Relaxed structures: FeCoNiAl

In FeCoNiAl, every Fe atom was replaced by Mn or Re. Each began in the structure of FeCoNiAl, and the atoms and the lattice relaxed within its symmetry.

ReCoNiAl (P4mm), held on the lattice of FeCoNiAl, spin-polarized, relaxed in PBEsol (VASP):
{"group": "P4mm", "cell": {"a": 2.867, "c": 5.514}, "sites": [["Al", "1a", 0, 0, 0.5039], ["Co", "1b", 0.5, 0.5, 0.2611], ["Ni", "1b", 0.5, 0.5, 0.7285], ["Re", "1a", 0, 0, 0.0065]]}
